Computed properties of Be3MgS2Se2 (R3m)

Be3MgS2Se2 was modelled from Be3ZnS2Se2 (R3m; itself made from Be3ZnS4 by substitution) by replacing Zn by Mg.

VASP relaxed the cell in PBEsol, with PBE PAW potentials (Be, Mg, S, Se), a 450 eV cutoff, Gaussian smearing of 0.1 eV. A copy was also relaxed with the machine-learned potential PET-OMat-S.

Computing times, on virtual CPUs of a shared server
Method | k-points | One run
PBEsol (VASP) | 11×11×11 | 3.4 min on 1 CPU
PET-OMat-S | n/a | under 1 s on 1 CPU
One run is the wall time to compute the 8-atom cell from scratch, at fixed geometry with those k-points, plus any analysis of its bands, orbitals and charges, which differs between methods.

The formation energy's elemental references include the S8 molecule.

The crystal is trigonal (R3m). Its primitive cell in extended XYZ format, in Å:
8
Lattice="-3.6344 0 0 1.8172 -3.1475 0 1.8172 1.0492 12.2238" pbc="T T T"
Be 0 0 8.818
Be -1.817 -1.049 6.093
Be 0 -2.098 3.378
S 0 0 6.738
S -1.817 -1.049 4.006
Mg 0 -2.098 12.154
Se 0 -2.098 9.59
Se 0 -2.098 1.175

Mg has 4 Se at 2.44 to 2.56 Å.

Band gap (eV): PBEsol gives 1.66
Formation energy (eV/atom): PBEsol gives −0.934, PET-OMat-S gives −0.932
Volume per atom (Å³): PBEsol gives 17.48, PET-OMat-S gives 17.93
Bulk modulus (GPa): PET-OMat-S gives 68
Harmonic-mean electron mass (m_e): PBEsol gives 0.383
Harmonic-mean hole mass (m_e): PBEsol gives 0.56

In PBEsol the gap is indirect; the valence edge is mainly Se p.

At 0 K, PET-OMat-S finds no imaginary vibration in a supercell of 32 atoms.